Crystal record: LiBeBi (P4/nmm)

This crystal was built from LiBeAs (P4/nmm) by replacing As by Bi.

PBE: plane-wave DFT (VASP), gave the structure
G0W0@PBE: many-body GW (ABINIT), at the PBE geometry
PET-OMat-S: machine-learned potential, relaxed for itself
r2SCAN: meta-GGA DFT (GPAW), relaxed for itself

Computing times, on virtual CPUs of a shared server
Method | k-points | One run
PBE (VASP) | 7×7×4 | not given
r2SCAN (GPAW) | 7×7×4 | 70 s on 2 CPUs
HSE06@PBE (GPAW) | 4×4×2 | 34 s on 2 CPUs
G0W0@PBE (ABINIT) | 3×3×2 | not given
PET-OMat-S | n/a | under 1 s on 1 CPU
One run is the wall time to compute the 6-atom cell from scratch, at fixed geometry with those k-points, plus any analysis of its bands, orbitals and charges, which differs between methods.

The G0W0@PBE k-mesh misses a band edge, which was reached by a step of 0.24 eV along the PBE bands. Spin-orbit coupling is left out of the properties listed below, though the crystal holds Bi. In PBE, the conduction edge lies off the points of symmetry and was only roughly located, which at times puts the electron mass 10% or more off. In PBE, the valence edge lies off the points of symmetry and was only roughly located, which at times puts the hole mass 10% or more off.

The crystal is tetragonal, P4/nmm (No. 129, origin choice 1), with a = 4.185 Å, c = 6.579 Å. Its sites are Li 2c (1/2, 0, 0.287); Be 2a (0, 0, 0); Bi 2c (0, 1/2, 0.251).

Property | Method and value
Band gap (eV) | PBE gives 0.36, G0W0@PBE gives 0.88, r2SCAN gives 0.67
Formation energy (eV/atom) | PBE gives −0.038, PET-OMat-S gives −0.022
Volume per atom (Å³) | PBE gives 19.21, PET-OMat-S gives 19.03, r2SCAN gives 19.43
Bulk modulus (GPa) | PET-OMat-S gives 35
Harmonic-mean electron mass (m_e) | PBE gives 0.328
Harmonic-mean hole mass (m_e) | PBE gives 0.16
Highest TO phonon at Γ (cm⁻¹) | PBE gives 450, PET-OMat-S gives 437

In PBE the gap is indirect; the valence edge is mainly Bi p.

At 0 K, PBE finds a vibration that is very soft or unstable.